Relaxed structures: Sn3Ge5Se5Te3

One point defect at a time was put into Sn3Ge5Se5Te3: Ge vacancy (site 2 of 5); Sn vacancy (next to 3 Se). The perfect cell has 32 atoms. Its lattice was held, and the atoms relaxed.

A neutral Ge vacancy (site 2 of 5) in Sn3Ge5Se5Te3 (Pm), 32-atom cell, relaxed in rVV10 (doubtful: the cells may differ in a second way, such as a distortion that only some of them made, so their differences needn't come from the stated change):
31
Lattice="0 -8.3502 0 9.261 0 -0.0564 -0.0683 4.1751 11.8095" pbc="T T T"
Te 3.159 -4.175 1.271
Se 7.896 0 1.399
Sn 5.855 -6.274 1.523
Se 7.866 -4.175 1.482
Sn 5.855 -2.077 1.523
Te 3.104 0 1.491
Ge 1.206 -6.214 1.551
Ge 1.206 -2.137 1.551
Se 0.918 -6.25 4.243
Ge 8.448 -4.175 4.22
Se 0.918 -2.101 4.243
Ge 8.471 0 4.196
Ge 3.837 -4.175 4.318
Se 5.579 -6.268 4.391
Se 5.579 -2.082 4.391
Ge 3.859 0 4.601
Te 8.056 -4.175 7.191
Te 8.073 0 7.157
Te 3.631 -4.175 7.348
Sn 1.113 -2.087 7.49
Sn 1.113 2.087 7.49
Ge 5.693 -2.094 7.571
Te 3.658 0 7.559
Ge 5.693 2.094 7.571
Se 5.924 -2.133 10.177
Se 5.924 2.133 10.177
Sn 8.009 -4.175 10.295
Se 0.986 -2.22 10.314
Sn 7.81 0 10.329
Se 0.986 2.22 10.314
Ge 2.765 -4.175 10.38

A neutral Sn vacancy (next to 3 Se) in Sn3Ge5Se5Te3 (Pm), 32-atom cell, relaxed in rVV10:
31
Lattice="0 -8.3502 0 9.261 0 -0.0564 -0.0683 4.1751 11.8095" pbc="T T T"
Sn 5.366 -2.088 1.434
Ge 0.505 -6.263 1.628
Se 7.09 -4.254 1.571
Te 2.411 -4.185 1.618
Ge 0.466 -2.088 1.577
Te 2.411 0.01 1.618
Se 7.09 0.078 1.571
Se 4.799 -6.263 4.023
Se 0.061 -6.263 4.135
Ge 7.602 -4.163 4.086
Se 0.073 -2.088 4.104
Ge 7.602 -0.012 4.086
Se 4.853 -2.088 4.236
Ge 3.199 -4.254 4.362
Ge 3.199 0.079 4.362
Sn 1.747 -2.088 7.219
Sn 1.738 2.088 7.269
Te 8.905 -4.165 7.394
Te 8.905 -0.011 7.394
Te 4.52 -4.17 7.54
Te 4.52 -0.005 7.54
Ge 6.427 2.088 7.593
Ge 6.448 -2.088 7.735
Se 2.153 -2.088 10.017
Se 2.152 2.088 10.047
Se 6.608 2.088 10.171
Ge 3.817 -4.169 10.35
Se 6.537 -2.088 10.289
Ge 3.817 -0.006 10.35
Sn 8.444 -4.161 10.679
Sn 8.444 -0.014 10.679
